Crystal record: Cd2As2O7 (C2/c)

This crystal was derived from Zn2V2O7 (C2/c) by replacing V by As, then replacing Zn by Cd.

r2SCAN: meta-GGA DFT (our DFT code), gave the structure
HISS+SOC: hybrid DFT (our DFT code), relaxed for itself
PBEsol: plane-wave DFT (our DFT code), relaxed for itself

Computing times, on virtual CPUs of a shared Intel Xeon server
Method | k-points | One run
r2SCAN (our DFT code) | 4×4×2 | 93 s on 2 CPUs
PBEsol (our DFT code) | 4×4×2 | 2 min on 1 CPU
MS-PBEl (VASP) | 4×4×2 | not given
r2SCAN+rVV10 (our DFT code) | 4×4×2 | 77 s on 2 CPUs
HSE06 (our DFT code) | 3×3×2 | 2.8 min on 2 CPUs
HISS+SOC (our DFT code) | 3×3×2 | 4.2 min on 16 CPUs
One run is the wall time to compute the 22-atom cell from scratch, at fixed geometry with those k-points, plus any analysis of its bands, orbitals and charges, which differs between methods. Semilocal runs correct the energies, forces and stresses of HSE06 (our DFT code) and HISS+SOC (our DFT code) for a coarse k-mesh, and a single run's time leaves them out.

HISS is a doubly range-separated hybrid on PBE, with exact exchange only at middle range.

Property | Method and value
Band gap (eV) | r2SCAN gives 2.54, HISS+SOC gives 4.93, PBEsol gives 1.76
Formation energy (eV/atom) | r2SCAN gives −1.422, PBEsol gives −1.279
Volume per atom (Å³) | r2SCAN gives 13.75, HISS+SOC gives 13.62, PBEsol gives 13.70
Harmonic-mean electron mass (m_e) | r2SCAN gives 0.303, PBEsol gives 0.276
Mean electronic permittivity | PBEsol gives 3.85

In r2SCAN the gap is direct; the valence edge is mainly O p; the conduction edge is mainly Cd s, O s and As s.

A sample of this composition has been made, with a cell that fits C2/m (Weil, 2001).

At 0 K, r2SCAN finds it unstable, with imaginary vibration at the zone centre (down to 37i cm⁻¹). The hybrid HSE06 in our DFT code relaxes the crystal into a higher symmetry, or very nearly so.

data_Cd2As2O7
_symmetry_space_group_name_H-M 'C2/c'
_symmetry_Int_Tables_number 15
_cell_length_a 6.991
_cell_length_b 9.075
_cell_length_c 9.738
_cell_angle_alpha 90
_cell_angle_beta 101.72
_cell_angle_gamma 90
loop_
_atom_site_label
_atom_site_fract_x
_atom_site_fract_y
_atom_site_fract_z
O1 0 0.0278 0.75
O2 0.2582 0.344 0.3895
O3 0.1155 0.4996 0.1415
O4 0.2281 0.1522 0.113
As1 0.2262 0.0038 0.7049
Cd1 0.4995 0.1959 0.0041

Cd has 6 O at 2.24 to 2.39 Å; As has 4 O at 1.67 to 1.74 Å.